Relaxed structures: In2Ga5P6Sb

Biaxial strain was applied to In2Ga5P6Sb in the (0001) plane. Positive strain is tensile. Indices refer to the conventional cell of the ordered crystal (R3m). The atoms and the rest of the lattice relaxed, so that the only stress is the imposed one.

In2Ga5P6Sb (R3m), relaxed in HSE06 (VASP):
{"group": "R3m", "cell": {"a": 4.015, "c": 69.091}, "sites": [["Ga", "3a", 0, 0, 0.1432], ["Ga", "3a", 0, 0, 0.2834], ["Ga", "3a", 0, 0, 0.4316], ["Ga", "3a", 0, 0, 0.5718], ["Ga", "3a", 0, 0, 0.9947], ["In", "3a", 0, 0, 0.7172], ["In", "3a", 0, 0, 0.8574], ["P", "3a", 0, 0, 0.1089], ["P", "3a", 0, 0, 0.249], ["P", "3a", 0, 0, 0.3975], ["P", "3a", 0, 0, 0.5376], ["P", "3a", 0, 0, 0.8205], ["P", "3a", 0, 0, 0.9607], ["Sb", "3a", 0, 0, 0.6766]]}

In2Ga5P6Sb (R3m), +0.75% biaxial strain in the (0001) plane, relaxed in HSE06 (VASP):
{"group": "R3m", "cell": {"a": 4.045, "c": 68.873}, "sites": [["Ga", "3a", 0, 0, 0.0052], ["Ga", "3a", 0, 0, 0.4282], ["Ga", "3a", 0, 0, 0.5684], ["Ga", "3a", 0, 0, 0.7166], ["Ga", "3a", 0, 0, 0.8568], ["In", "3a", 0, 0, 0.1425], ["In", "3a", 0, 0, 0.2827], ["P", "3a", 0, 0, 0.0394], ["P", "3a", 0, 0, 0.1796], ["P", "3a", 0, 0, 0.4625], ["P", "3a", 0, 0, 0.6026], ["P", "3a", 0, 0, 0.751], ["P", "3a", 0, 0, 0.8912], ["Sb", "3a", 0, 0, 0.3235]]}

In2Ga5P6Sb (R3m), +0.75% biaxial strain in the (0001) plane, relaxed in PBEsol (VASP):
{"group": "R3m", "cell": {"a": 4.029, "c": 68.566}, "sites": [["Ga", "3a", 0, 0, 0.1433], ["Ga", "3a", 0, 0, 0.2833], ["Ga", "3a", 0, 0, 0.4319], ["Ga", "3a", 0, 0, 0.5719], ["Ga", "3a", 0, 0, 0.9945], ["In", "3a", 0, 0, 0.7174], ["In", "3a", 0, 0, 0.8575], ["P", "3a", 0, 0, 0.1089], ["P", "3a", 0, 0, 0.2489], ["P", "3a", 0, 0, 0.3976], ["P", "3a", 0, 0, 0.5376], ["P", "3a", 0, 0, 0.8204], ["P", "3a", 0, 0, 0.9604], ["Sb", "3a", 0, 0, 0.6766]]}

In2Ga5P6Sb (R3m), +0.75% biaxial strain in the (0001) plane, relaxed in r2SCAN (VASP):
{"group": "R3m", "cell": {"a": 4.043, "c": 68.814}, "sites": [["Ga", "3a", 0, 0, 0.0053], ["Ga", "3a", 0, 0, 0.4282], ["Ga", "3a", 0, 0, 0.5683], ["Ga", "3a", 0, 0, 0.7166], ["Ga", "3a", 0, 0, 0.8568], ["In", "3a", 0, 0, 0.1425], ["In", "3a", 0, 0, 0.2827], ["P", "3a", 0, 0, 0.0394], ["P", "3a", 0, 0, 0.1796], ["P", "3a", 0, 0, 0.4624], ["P", "3a", 0, 0, 0.6025], ["P", "3a", 0, 0, 0.751], ["P", "3a", 0, 0, 0.8912], ["Sb", "3a", 0, 0, 0.3235]]}

In2Ga5P6Sb (R3m), +1.5% biaxial strain in the (0001) plane, relaxed in HSE06 (VASP):
{"group": "R3m", "cell": {"a": 4.075, "c": 68.777}, "sites": [["Ga", "3a", 0, 0, 0.1433], ["Ga", "3a", 0, 0, 0.2835], ["Ga", "3a", 0, 0, 0.4316], ["Ga", "3a", 0, 0, 0.5718], ["Ga", "3a", 0, 0, 0.995], ["In", "3a", 0, 0, 0.7173], ["In", "3a", 0, 0, 0.8576], ["P", "3a", 0, 0, 0.1087], ["P", "3a", 0, 0, 0.249], ["P", "3a", 0, 0, 0.3972], ["P", "3a", 0, 0, 0.5374], ["P", "3a", 0, 0, 0.8204], ["P", "3a", 0, 0, 0.9607], ["Sb", "3a", 0, 0, 0.6765]]}

In2Ga5P6Sb (R3m), +1.5% biaxial strain in the (0001) plane, relaxed in PBEsol (VASP):
{"group": "R3m", "cell": {"a": 4.059, "c": 68.313}, "sites": [["Ga", "3a", 0, 0, 0.1434], ["Ga", "3a", 0, 0, 0.2833], ["Ga", "3a", 0, 0, 0.432], ["Ga", "3a", 0, 0, 0.5719], ["Ga", "3a", 0, 0, 0.9946], ["In", "3a", 0, 0, 0.7176], ["In", "3a", 0, 0, 0.8576], ["P", "3a", 0, 0, 0.1088], ["P", "3a", 0, 0, 0.2488], ["P", "3a", 0, 0, 0.3975], ["P", "3a", 0, 0, 0.5375], ["P", "3a", 0, 0, 0.8203], ["P", "3a", 0, 0, 0.9603], ["Sb", "3a", 0, 0, 0.6765]]}

In2Ga5P6Sb (R3m), +1.5% biaxial strain in the (0001) plane, relaxed in r2SCAN (VASP):
{"group": "R3m", "cell": {"a": 4.073, "c": 68.587}, "sites": [["Ga", "3a", 0, 0, 0.0052], ["Ga", "3a", 0, 0, 0.4282], ["Ga", "3a", 0, 0, 0.5683], ["Ga", "3a", 0, 0, 0.7166], ["Ga", "3a", 0, 0, 0.8567], ["In", "3a", 0, 0, 0.1424], ["In", "3a", 0, 0, 0.2826], ["P", "3a", 0, 0, 0.0394], ["P", "3a", 0, 0, 0.1797], ["P", "3a", 0, 0, 0.4625], ["P", "3a", 0, 0, 0.6026], ["P", "3a", 0, 0, 0.7511], ["P", "3a", 0, 0, 0.8912], ["Sb", "3a", 0, 0, 0.3236]]}

In2Ga5P6Sb (R3m), +2.25% biaxial strain in the (0001) plane, relaxed in HSE06 (VASP):
{"group": "R3m", "cell": {"a": 4.105, "c": 68.437}, "sites": [["Ga", "3a", 0, 0, 0.1433], ["Ga", "3a", 0, 0, 0.2835], ["Ga", "3a", 0, 0, 0.4317], ["Ga", "3a", 0, 0, 0.5719], ["Ga", "3a", 0, 0, 0.9951], ["In", "3a", 0, 0, 0.7175], ["In", "3a", 0, 0, 0.8577], ["P", "3a", 0, 0, 0.1087], ["P", "3a", 0, 0, 0.2489], ["P", "3a", 0, 0, 0.3971], ["P", "3a", 0, 0, 0.5373], ["P", "3a", 0, 0, 0.8204], ["P", "3a", 0, 0, 0.9606], ["Sb", "3a", 0, 0, 0.6764]]}

In2Ga5P6Sb (R3m), +2.25% biaxial strain in the (0001) plane, relaxed in PBEsol (VASP):
{"group": "R3m", "cell": {"a": 4.089, "c": 68.06}, "sites": [["Ga", "3a", 0, 0, 0.1435], ["Ga", "3a", 0, 0, 0.2833], ["Ga", "3a", 0, 0, 0.4321], ["Ga", "3a", 0, 0, 0.5719], ["Ga", "3a", 0, 0, 0.9946], ["In", "3a", 0, 0, 0.7177], ["In", "3a", 0, 0, 0.8577], ["P", "3a", 0, 0, 0.1087], ["P", "3a", 0, 0, 0.2487], ["P", "3a", 0, 0, 0.3974], ["P", "3a", 0, 0, 0.5374], ["P", "3a", 0, 0, 0.8203], ["P", "3a", 0, 0, 0.9602], ["Sb", "3a", 0, 0, 0.6765]]}

In2Ga5P6Sb (R3m), +2.25% biaxial strain in the (0001) plane, relaxed in r2SCAN (VASP):
{"group": "R3m", "cell": {"a": 4.103, "c": 68.365}, "sites": [["Ga", "3a", 0, 0, 0.1433], ["Ga", "3a", 0, 0, 0.2835], ["Ga", "3a", 0, 0, 0.4317], ["Ga", "3a", 0, 0, 0.5719], ["Ga", "3a", 0, 0, 0.9949], ["In", "3a", 0, 0, 0.7175], ["In", "3a", 0, 0, 0.8577], ["P", "3a", 0, 0, 0.1087], ["P", "3a", 0, 0, 0.2489], ["P", "3a", 0, 0, 0.3973], ["P", "3a", 0, 0, 0.5374], ["P", "3a", 0, 0, 0.8203], ["P", "3a", 0, 0, 0.9605], ["Sb", "3a", 0, 0, 0.6763]]}

In2Ga5P6Sb (R3m), +2.25% biaxial strain in the (0001) plane, other dimensions held, relaxed in HSE06 (VASP):
{"group": "R3m", "cell": {"a": 4.105, "c": 69.1}, "sites": [["Ga", "3a", 0, 0, 0.1432], ["Ga", "3a", 0, 0, 0.2835], ["Ga", "3a", 0, 0, 0.4316], ["Ga", "3a", 0, 0, 0.5718], ["Ga", "3a", 0, 0, 0.995], ["In", "3a", 0, 0, 0.7174], ["In", "3a", 0, 0, 0.8577], ["P", "3a", 0, 0, 0.1087], ["P", "3a", 0, 0, 0.2489], ["P", "3a", 0, 0, 0.3972], ["P", "3a", 0, 0, 0.5374], ["P", "3a", 0, 0, 0.8205], ["P", "3a", 0, 0, 0.9607], ["Sb", "3a", 0, 0, 0.6764]]}

In2Ga5P6Sb (R3m), +2.25% biaxial strain in the (0001) plane, other dimensions held, relaxed in PBEsol (VASP):
{"group": "R3m", "cell": {"a": 4.089, "c": 68.822}, "sites": [["Ga", "3a", 0, 0, 0.1434], ["Ga", "3a", 0, 0, 0.2832], ["Ga", "3a", 0, 0, 0.432], ["Ga", "3a", 0, 0, 0.5718], ["Ga", "3a", 0, 0, 0.9945], ["In", "3a", 0, 0, 0.7176], ["In", "3a", 0, 0, 0.8576], ["P", "3a", 0, 0, 0.1088], ["P", "3a", 0, 0, 0.2488], ["P", "3a", 0, 0, 0.3975], ["P", "3a", 0, 0, 0.5375], ["P", "3a", 0, 0, 0.8204], ["P", "3a", 0, 0, 0.9603], ["Sb", "3a", 0, 0, 0.6765]]}

In2Ga5P6Sb (R3m), +2.25% biaxial strain in the (0001) plane, other dimensions held, relaxed in r2SCAN (VASP):
{"group": "R3m", "cell": {"a": 4.103, "c": 69.049}, "sites": [["Ga", "3a", 0, 0, 0.1432], ["Ga", "3a", 0, 0, 0.2834], ["Ga", "3a", 0, 0, 0.4317], ["Ga", "3a", 0, 0, 0.5718], ["Ga", "3a", 0, 0, 0.9949], ["In", "3a", 0, 0, 0.7174], ["In", "3a", 0, 0, 0.8576], ["P", "3a", 0, 0, 0.1088], ["P", "3a", 0, 0, 0.249], ["P", "3a", 0, 0, 0.3973], ["P", "3a", 0, 0, 0.5375], ["P", "3a", 0, 0, 0.8204], ["P", "3a", 0, 0, 0.9606], ["Sb", "3a", 0, 0, 0.6763]]}
